Relaxed structures: SnGeBi4Te8

Sheets with different numbers of (100) layers were taken from layered SnGeBi4Te8, stacked as in the bulk. Indices refer to the conventional cell of the ordered crystal (C2/m). On the hexagonal axes of the simpler crystal in which Ge and Sn aren't told apart, (100) is of the type {0001}. Each sheet stands free in vacuum, and its atoms and in-plane lattice relaxed.

SnGeBi4Te8 (C2/m), relaxed in LDA (SIESTA):
{"group": "C2/m", "cell": {"a": 27.237, "b": 4.363, "c": 7.57, "beta": 95.44}, "sites": [["Bi", "4i", 0.1379, 0, 0.7144], ["Bi", "4i", 0.1399, 0.5, 0.213], ["Ge", "2a", 0, 0, 0], ["Sn", "2d", 0, 0.5, 0.5], ["Te", "4i", 0.0626, 0.5, 0.8643], ["Te", "4i", 0.0647, 0, 0.3451], ["Te", "4i", 0.2024, 0.5, 0.5713], ["Te", "4i", 0.2033, 0, 0.0657]]}

A sheet of SnGeBi4Te8 (C2/m), 1 layer, relaxed in LDA (SIESTA):
14
Lattice="7.5101 0 0 0 4.3298 0 0 0 24.1561" pbc="T T F"
Te 0.04 0 6.527
Te 3.72 2.165 6.574
Bi 6.269 2.165 8.236
Bi 2.494 0 8.317
Te 5.085 0 10.307
Te 1.171 2.165 10.37
Ge 0 0 12.078
Sn 3.755 2.165 12.078
Te 2.426 0 13.849
Te 6.339 2.165 13.786
Bi 5.016 0 15.84
Bi 1.241 2.165 15.92
Te 7.47 0 17.629
Te 3.79 2.165 17.582

A sheet of SnGeBi4Te8 (C2/m), 2 layers, relaxed in LDA (SIESTA):
28
Lattice="7.5414 0 0 0 4.3459 0 0 0 38.0277" pbc="T T F"
Te 0.043 0 6.68
Te 3.737 2.173 6.727
Bi 6.301 2.173 8.377
Bi 2.511 0 8.462
Te 5.106 0 10.441
Te 1.175 2.173 10.508
Ge 0.012 0 12.207
Sn 3.781 2.173 12.195
Te 6.356 2.173 13.913
Te 2.436 0 13.966
Bi 5.037 0 15.959
Bi 1.25 2.173 16.01
Te 7.515 0 17.741
Te 3.788 2.173 17.715
Te 2.465 0 20.313
Te 6.28 2.173 20.287
Bi 5.003 0 22.017
Bi 1.216 2.173 22.068
Te 7.438 0 24.115
Te 3.817 2.173 24.061
Sn 2.472 0 25.832
Ge 6.241 2.173 25.821
Te 5.078 0 27.52
Te 1.147 2.173 27.587
Bi 3.742 2.173 29.566
Bi 7.493 0 29.651
Te 2.516 0 31.301
Te 6.21 2.173 31.348
